Relaxed structures: VB2

In VB2, every V atom was replaced by Ti, Nb or Ta. Each began in the structure of VB2, and the atoms and the lattice relaxed within its symmetry.

VB2 (P6/mmm), relaxed in rSCAN (VASP):
{"group": "P6/mmm", "cell": {"a": 2.983, "c": 3.023}, "sites": [["B", "2d", "1/3", "2/3", 0.5], ["V", "1a", 0, 0, 0]]}

NbB2 (P6/mmm), relaxed in rSCAN (VASP):
{"group": "P6/mmm", "cell": {"a": 3.109, "c": 3.341}, "sites": [["B", "2d", "1/3", "2/3", 0.5], ["Nb", "1a", 0, 0, 0]]}

TaB2 (P6/mmm), relaxed in rSCAN (VASP):
{"group": "P6/mmm", "cell": {"a": 3.087, "c": 3.319}, "sites": [["B", "2d", "1/3", "2/3", 0.5], ["Ta", "1a", 0, 0, 0]]}

TaB2 (P6/mmm), held on the lattice of VB2, relaxed in PBE (VASP):
{"group": "P6/mmm", "cell": {"a": 2.996, "c": 3.029}, "sites": [["B", "2d", "1/3", "2/3", 0.5], ["Ta", "1a", 0, 0, 0]]}

TaB2 (P6/mmm), held on the lattice of VB2, relaxed in LDA (GPAW):
{"group": "P6/mmm", "cell": {"a": 2.96, "c": 2.97}, "sites": [["B", "2d", "1/3", "2/3", 0.5], ["Ta", "1a", 0, 0, 0]]}

TaB2 (P6/mmm), held on the lattice of VB2, relaxed in rSCAN (VASP):
{"group": "P6/mmm", "cell": {"a": 2.983, "c": 3.023}, "sites": [["B", "2d", "1/3", "2/3", 0.5], ["Ta", "1a", 0, 0, 0]]}
